Relaxed structures: SrAl2ZrO6

In SrAl2ZrO6, every Zr atom was replaced by Ti, Nb or Sn. Each began in the structure of SrAl2ZrO6, and the atoms and the lattice relaxed within its symmetry.

SrAl2SnO6 (P4/mmm), unstable to distortion according to a learned potential, relaxed in PBE (Quantum ESPRESSO):
{"group": "P4/mmm", "cell": {"a": 3.781, "c": 7.43}, "sites": [["Al", "2g", 0, 0, 0.2534], ["O", "1a", 0, 0, 0], ["O", "1b", 0, 0, 0.5], ["O", "4i", 0, 0.5, 0.2726], ["Sn", "1d", 0.5, 0.5, 0.5], ["Sr", "1c", 0.5, 0.5, 0]]}
